Computed properties of Lu6Al2O (Fm-3m)

Lu6Al2O was built from Sc6In2O (Fm-3m) by replacing Sc by Lu, then replacing In by Al.

Method
The geometry is from r2SCAN (VASP, 520 eV cutoff) under symmetry constraints. Values from PBEsol (VASP) and the machine-learned potential MACE-MPA-0 follow a separate relaxation.

Computing times, on virtual CPUs of a shared AMD EPYC server
Method | k-points | One run
r2SCAN (VASP) | 6×6×6 | not given
r2SCAN (GPAW) | 6×6×6 | 11 min on 8 CPUs
PBEsol (VASP) | 6×6×6 | not given
TM (VASP) | 6×6×6 | not given
MACE-MPA-0 | n/a | under 1 s on 1 CPU
One run is the wall time to compute the 9-atom cell from scratch, at fixed geometry with those k-points, plus any analysis of its bands, orbitals and charges, which differs between methods.

The density of states is a broadened average over interpolated bands, and can be 20% or more from the value at the Fermi level itself.

Structure
The crystal is cubic (Fm-3m). Its primitive cell in POSCAR format:
Lu6Al2O
1.0
-3.2768 -3.2768 4.6342
-3.2768 3.2768 4.6342
-6.5537 0 0
O Lu Al
1 6 2
Direct
0 0 0
0.75 0.25 0.25
0.25 0.75 0.75
0.25 0.75 0.25
0.75 0.25 0.75
0.25 0.25 0.75
0.75 0.75 0.25
0.25 0.25 0.25
0.75 0.75 0.75

Stability
At 0 K, MACE-MPA-0 finds no imaginary vibration in a supercell of 72 atoms.

Properties
Method | Formation energy (eV/atom) | Volume per atom (Å³) | Bulk modulus (GPa) | Density of states at E_F (states/eV per atom)
r2SCAN | −0.857 | 22.12 | n/a | 0.80
PBEsol | −0.815 | 21.47 | n/a | 0.78
MACE-MPA-0 | −0.878 | 22.61 | 72 | n/a

It has no band gap in r2SCAN, and the states at the Fermi level are mainly Lu d.